Trigonal HgGaI from first principles

HgGaI was derived from HgGaCl (P3m1) by replacing Cl by I.

rev-vdW-DF2: plane-wave DFT (Quantum ESPRESSO), gave the structure
TM: meta-GGA DFT (VASP), at the rev-vdW-DF2 geometry
r2SCAN+rVV10: meta-GGA DFT (VASP), relaxed for itself
HSE12: hybrid DFT (VASP), at the rev-vdW-DF2 geometry

Computing times, on virtual CPUs of a shared Intel Xeon server
Method | k-points | One run
rev-vdW-DF2 (Quantum ESPRESSO) | 10×10×7 | 3 min on 2 CPUs
TM (VASP) | 10×10×7 | not given
r2SCAN+rVV10 (VASP) | 10×10×7 | not given
HSE06 (VASP) | 5×5×4 | not given
HSE12 (VASP) | 5×5×4 | not given
One run is the wall time to compute the 3-atom cell from scratch, at fixed geometry with those k-points, plus any analysis of its bands, orbitals and charges, which differs between methods.

Spin-orbit coupling is left out of the properties listed below, though the crystal holds Hg and I. The formation energy's elemental references include the I2 molecule. TM is Tao and Mo's meta-GGA, which comes from an expansion of the density matrix. TM typically makes a semiconductor's gap 1.0 eV too narrow. HSE12 is a refit of the screened hybrid HSE06, with more exact exchange. The density of states is a broadened average over interpolated bands, and can be 20% or more from the value at the Fermi level itself.

The crystal is trigonal (P3m1). Its primitive cell in POSCAR format:
HgGaI
1.0
4.6186 0 0
-2.3093 3.9998 0
0 0 5.3317
I Ga Hg
1 1 1
Direct
0.6667 0.3333 0.5798
0.3333 0.6667 0.2699
0 0 0.0152

At 0 K, rev-vdW-DF2 in the program VASP finds no imaginary vibration at the zone centre.

Property | Method and value
Band gap (eV) | rev-vdW-DF2 gives 0.29, TM gives 0.14, r2SCAN+rVV10 gives 0.00, HSE12 gives 0.41
Formation energy (eV/atom) | rev-vdW-DF2 gives −0.370, r2SCAN+rVV10 gives −0.293
Volume per atom (Å³) | rev-vdW-DF2 gives 32.83, r2SCAN+rVV10 gives 31.45
Bulk modulus (GPa) | r2SCAN+rVV10 gives 19
Density of states at E_F (states/eV per atom) | r2SCAN+rVV10 gives 0.03
Shear modulus (GPa) | r2SCAN+rVV10 gives 9
Debye temperature from elasticity (K) | r2SCAN+rVV10 gives 120
Highest phonon at Γ (cm⁻¹) | r2SCAN+rVV10 gives 97